Monoclinic W2Sn2SSe7 from first principles

W2Sn2SSe7 was modelled from W2Mo2SSe7 (Pm; itself made from WSe2 by substitution) by replacing Mo by Sn.

How was it computed?
VASP relaxed the cell in PBE+D3(BJ), with PBE PAW potentials (S, Se, Sn_d, W_sv), a 450 eV cutoff, Gaussian smearing of 0.1 eV. That geometry also served for r2SCAN (VASP).

Computing times, on virtual CPUs of a shared server
Method | k-points | One run
PBE+D3(BJ) (VASP) | 5×9×2 | 3 min on 2 CPUs
r2SCAN (VASP) | 5×9×2 | 4 min on 4 CPUs
One run is the wall time to compute the 12-atom cell from scratch, at fixed geometry with those k-points, plus any analysis of its bands, orbitals and charges, which differs between methods.

An atom moved by 1.4 Å as the cell relaxed, so its bonds may not be those that it was built with. The cell's proportions changed by 24% as it relaxed. A machine-learned potential finds that this structure, once disturbed, distorts and gains at least 11 meV per atom. The density of states is a broadened average over interpolated bands, and can be 20% or more from the value at the Fermi level itself. The formation energy's elemental references include the S8 molecule.

What does the calculation predict?
Property | Method and value
Formation energy (eV/atom) | PBE+D3(BJ) gives −0.346
Volume per atom (Å³) | PBE+D3(BJ) gives 24.95
Density of states within 0.4 eV of E_F (states/eV per atom) | PBE+D3(BJ) gives 0.22, r2SCAN gives 0.18

It has no band gap in PBE+D3(BJ), and the states at the Fermi level are mainly Se p and W d.

Where are the atoms?
The crystal is monoclinic (Pm). Its primitive cell in extended XYZ format, in Å:
12
Lattice="5.5814 0 0.2309 0 3.5038 0 0.4946 0 15.3322" pbc="T T T"
S 2.025 0 2.412
Se 1.595 1.752 12.394
Se 4.695 1.752 5.657
Se 1.759 1.752 8.423
Se 4.829 1.752 2.344
Se 4.251 0 14.776
Se 1.896 0 5.558
Se 4.438 0 10.798
Sn 4.392 1.752 12.919
Sn 1.643 0 10.283
W 1.087 1.752 3.851
W 3.846 0 3.966